Relaxed structures: Pd2Ag

In Pd2Ag at 8 GPa, every Ag atom was replaced by Cu or Zn. Each began in the structure of Pd2Ag, and the atoms and the lattice relaxed at 8 GPa within its symmetry.

Pd2Ag (Cmcm), at 8 GPa, relaxed in PBEsol (VASP):
{"group": "Cmcm", "cell": {"a": 3.913, "b": 11.667, "c": 3.824}, "sites": [["Ag", "4c", 0, 0.0839, 0.25], ["Pd", "4c", 0, 0.251, 0.75], ["Pd", "4c", 0, 0.416, 0.25]]}

Pd2Zn (Cmcm), at 8 GPa, relaxed in PBEsol (VASP):
{"group": "Cmcm", "cell": {"a": 3.599, "b": 11.432, "c": 3.952}, "sites": [["Pd", "4c", 0, 0.255, 0.25], ["Pd", "4c", 0, 0.4205, 0.75], ["Zn", "4c", 0, 0.0861, 0.75]]}
